Relaxed structures: Ti2Ta5

One point defect at a time was put into Ti2Ta5: Ti vacancy; C interstitial. The perfect cell has 35 atoms. Its lattice was held, and the atoms relaxed.

Ti2Ta5 (I4/mmm), relaxed in r2SCAN+D3(BJ):
{"group": "I4/mmm", "cell": {"a": 3.293, "c": 22.605}, "sites": [["Ta", "2a", 0, 0, 0], ["Ta", "4e", 0, 0, 0.1444], ["Ta", "4e", 0, 0, 0.4269], ["Ti", "4e", 0, 0, 0.2865]]}

A neutral C interstitial in Ti2Ta5 (I4/mmm), 35-atom cell, relaxed in r2SCAN (doubtful: the cell's symmetry or starting geometry may have kept it from a lower structure):
{"group": "I-4", "cell": {"a": 7.401, "c": 22.759}, "sites": [["C", "2d", 0, 0.5, 0.75], ["Ta", "2a", 0, 0, 0], ["Ta", "4e", 0, 0, 0.1434], ["Ta", "4e", 0, 0, 0.4271], ["Ta", "8g", 0.0946, 0.7025, 0.36], ["Ta", "8g", 0.0991, 0.7002, 0.501], ["Ta", "8g", 0.1009, 0.6939, 0.6476], ["Ta", "8g", 0.1011, 0.6993, 0.9261], ["Ta", "8g", 0.1018, 0.7014, 0.0719], ["Ti", "4e", 0, 0, 0.286], ["Ti", "8g", 0.085, 0.6881, 0.2105], ["Ti", "8g", 0.1233, 0.72, 0.7859]]}

A neutral C interstitial in Ti2Ta5 (I4/mmm), 35-atom cell, relaxed in PBEsol (doubtful: the cell's symmetry or starting geometry may have kept it from a lower structure):
{"group": "I-4", "cell": {"a": 7.325, "c": 22.631}, "sites": [["C", "2d", 0, 0.5, 0.75], ["Ta", "2a", 0, 0, 0], ["Ta", "4e", 0, 0, 0.1427], ["Ta", "4e", 0, 0, 0.4267], ["Ta", "8g", 0.0944, 0.7012, 0.359], ["Ta", "8g", 0.0989, 0.7003, 0.501], ["Ta", "8g", 0.0991, 0.6927, 0.6488], ["Ta", "8g", 0.1011, 0.6992, 0.926], ["Ta", "8g", 0.1021, 0.7011, 0.072], ["Ti", "4e", 0, 0, 0.2869], ["Ti", "8g", 0.0865, 0.6906, 0.2112], ["Ti", "8g", 0.1215, 0.7242, 0.7855]]}

A neutral C interstitial in Ti2Ta5 (I4/mmm), 35-atom cell, relaxed in r2SCAN+D3(BJ) (doubtful: the cell's symmetry or starting geometry may have kept it from a lower structure):
{"group": "I-4", "cell": {"a": 7.364, "c": 22.605}, "sites": [["C", "2d", 0, 0.5, 0.75], ["Ta", "2a", 0, 0, 0], ["Ta", "4e", 0, 0, 0.1433], ["Ta", "4e", 0, 0, 0.4267], ["Ta", "8g", 0.094, 0.7022, 0.3594], ["Ta", "8g", 0.0989, 0.7002, 0.501], ["Ta", "8g", 0.1003, 0.6928, 0.6486], ["Ta", "8g", 0.1012, 0.6991, 0.9259], ["Ta", "8g", 0.1018, 0.7014, 0.0721], ["Ti", "4e", 0, 0, 0.286], ["Ti", "8g", 0.0848, 0.6892, 0.2108], ["Ti", "8g", 0.1234, 0.7221, 0.7855]]}
